Relaxed structures: HfS2

In strained HfS2, one Hf atom in 9 was replaced by Sc, Sb or Lu. All runs used one cell of 27 atoms, in which the atoms and the lattice normal to the strained plane relaxed.

HfS2 (P-3m1), under +3% of biaxial strain in the (0001) plane, relaxed in PBE+D3(BJ) (VASP):
{"group": "P-3m1", "cell": {"a": 3.706, "c": 5.729}, "sites": [["Hf", "1a", 0, 0, 0], ["S", "2d", "1/3", "2/3", 0.7551]]}

Sc substituting for Hf in HfS2 (P-3m1), under +3% of biaxial strain in the (0001) plane, 1 in 9, spin-polarized, relaxed in PBE+D3(BJ) (VASP):
{"group": "R-3m", "cell": {"a": 11.119, "c": 16.818}, "sites": [["Hf", "6c", 0, 0, 0.3321], ["Hf", "18f", 0, 0.3315, 0], ["S", "18h", 0.107, 0.5535, 0.5835], ["S", "18h", 0.1106, 0.2212, 0.5832], ["S", "18h", 0.1109, 0.5554, 0.9168], ["Sc", "3a", 0, 0, 0]]}

Sb substituting for Hf in HfS2 (P-3m1), under +3% of biaxial strain in the (0001) plane, 1 in 9, spin-polarized, relaxed in PBE+D3(BJ) (VASP):
{"group": "R-3m", "cell": {"a": 11.119, "c": 17.018}, "sites": [["Hf", "6c", 0, 0, 0.3348], ["Hf", "18f", 0, 0.3361, 0], ["S", "18h", 0.1024, 0.5512, 0.5834], ["S", "18h", 0.1103, 0.2205, 0.2504], ["S", "18h", 0.1109, 0.2218, 0.5835], ["Sb", "3a", 0, 0, 0]]}

Lu substituting for Hf in HfS2 (P-3m1), under +3% of biaxial strain in the (0001) plane, 1 in 9, spin-polarized, relaxed in PBE+D3(BJ) (VASP):
{"group": "R-3m", "cell": {"a": 11.119, "c": 16.886}, "sites": [["Hf", "6c", 0, 0, 0.3333], ["Hf", "18f", 0, 0.3333, 0], ["Lu", "3a", 0, 0, 0], ["S", "18h", 0.1003, 0.5501, 0.5826], ["S", "18h", 0.1107, 0.2214, 0.5831], ["S", "18h", 0.1107, 0.2215, 0.2503]]}
